Relaxed structures: TiS2

The crystal structure of TiS2 at 4 GPa was changed from P42/nmc to Fm-3m or trigonal prismatic (2H). The composition was held, and the atoms and the lattice relaxed at 4 GPa within each structure's symmetry.

TiS2 (Fm-3m), at 4 GPa, relaxed in PBEsol (VASP):
{"group": "Fm-3m", "cell": {"a": 5.849}, "sites": [["S", "8c", 0.25, 0.25, 0.25], ["Ti", "4a", 0, 0, 0]]}

TiS2 (P63/mmc), at 4 GPa, relaxed in PBEsol (VASP):
{"group": "P6_3/mmc", "cell": {"a": 3.257, "c": 11.19}, "sites": [["S", "4f", "1/3", "2/3", 0.6169], ["Ti", "2c", "1/3", "2/3", 0.25]]}
